Computed properties of Ga4AlAs4N (P1)

This crystal was modelled from Ga4AlSb5 (I-4; itself made from GaSb by substitution) by replacing Sb by N, then replacing 80% of the N by As in an ordered pattern.

How was it computed?
We optimised the atoms and lattice with plane-wave r2SCAN. We then ran the hybrid HSE06 on the result. For comparison we relaxed it with PBEsol.

Computing times, on virtual CPUs of a shared AMD EPYC server
Method | k-points | One run
r2SCAN | 7×7×7 | 2.7 min on 2 CPUs
PBEsol | 7×7×7 | 4.7 min on 1 CPU
HSE06 | 4×4×4 | 1.8 min on 2 CPUs
One run is the wall time to compute the 10-atom cell from scratch, at fixed geometry with those k-points, plus any analysis of its bands, orbitals and charges, which differs between methods. Semilocal runs correct the energies, forces and stresses of HSE06 for a coarse k-mesh, and a single run's time leaves them out.

The HSE06 k-mesh is coarse, which can put its gap about 0.05 eV off.

Where are the atoms?
data_Ga4AlAs4N
_symmetry_space_group_name_H-M 'P1'
_symmetry_Int_Tables_number 1
_cell_length_a 5.419
_cell_length_b 6.616
_cell_length_c 6.625
_cell_angle_alpha 80.45
_cell_angle_beta 65.87
_cell_angle_gamma 65.92
loop_
_atom_site_label
_atom_site_fract_x
_atom_site_fract_y
_atom_site_fract_z
Al1 0.2331 0.4523 0.4855
Ga1 0.4518 0.7007 0.8997
Ga2 0.0789 0.2898 0.1395
Ga3 0.5809 0.94 0.313
Ga4 0.9048 0.1128 0.661
As1 0.596 0.5922 0.2152
N1 0.2005 0.2041 0.4016
As2 0.8082 0.8058 0.5854
As3 0.4071 0.3893 0.7907
As4 0.9887 0.0131 0.0084

What does the calculation predict?
Property | Method and value
Band gap (eV) | r2SCAN gives 1.04, HSE06 gives 1.44, PBEsol gives 0.56
Formation energy (eV/atom) | r2SCAN gives −0.467, PBEsol gives −0.344
Volume per atom (Å³) | r2SCAN gives 19.79, PBEsol gives 19.71
Bulk modulus (GPa) | PBEsol gives 84

In r2SCAN the gap is direct; the conduction edge is mainly Ga s and As s.

What is known of its stability?
At 0 K, r2SCAN finds no imaginary vibration at the zone centre. Its r2SCAN energy of mixing from Ga4AlN5 and Ga4AlAs5 in the I-4 structure is +95 meV/atom.